BaSrAs4O12 (P2/m)

BaSrAs4O12 was built from BaSrSb4O12 (P2/m; itself made from SrSb2O6 by substitution) by replacing Sb by As.

Method
Structure relaxed by PBEsol in the program GPAW. Also run on that structure: the hybrid PBE0@PBE (GPAW). Relaxed separately: the machine-learned potential MACE-MPA-0+D3(BJ).

Computing times, on virtual CPUs of a shared server
Method | k-points | One run
PBEsol (GPAW) | 4×2×4 | 3.8 min on 4 CPUs
r2SCAN (VASP) | 4×2×4 | not given
PBE0@PBE (GPAW) | 2×1×2 | 68 s on 4 CPUs
MACE-MPA-0+D3(BJ) | n/a | under 1 s on 1 CPU
One run is the wall time to compute the 18-atom cell from scratch, at fixed geometry with those k-points, plus any analysis of its bands, orbitals and charges, which differs between methods.

The PBE0@PBE k-mesh misses a band edge, which was reached by a step of 0.08 eV along the PBEsol bands.

Structure
data_BaSrAs4O12
_symmetry_space_group_name_H-M 'P2/m'
_symmetry_Int_Tables_number 10
_cell_length_a 4.923
_cell_length_b 8.53
_cell_length_c 5.645
_cell_angle_alpha 90
_cell_angle_beta 90.09
_cell_angle_gamma 90
loop_
_atom_site_label
_atom_site_fract_x
_atom_site_fract_y
_atom_site_fract_z
O1 0.1927 0.1947 0.3164
O2 0.6075 0 0.3118
O3 0.3081 0.3093 0.6909
O4 0.1201 0.5 0.3132
Sr1 0.5 0.5 0
As1 0 0.335 0.5
As2 0.5 0.1682 0.5
Ba1 0 0 0

Properties
Property | Method and value
Band gap (eV) | PBEsol gives 3.36, PBE0@PBE gives 5.94
Formation energy (eV/atom) | PBEsol gives −1.815, MACE-MPA-0+D3(BJ) gives −1.998
Volume per atom (Å³) | PBEsol gives 13.17, MACE-MPA-0+D3(BJ) gives 13.27
Bulk modulus (GPa) | MACE-MPA-0+D3(BJ) gives 112

In PBEsol the gap is indirect; the valence edge is mainly O p; the conduction edge is mainly As s, O p and O s.

Stability
At 0 K, MACE-MPA-0+D3(BJ) finds no imaginary vibration in a supercell of 72 atoms.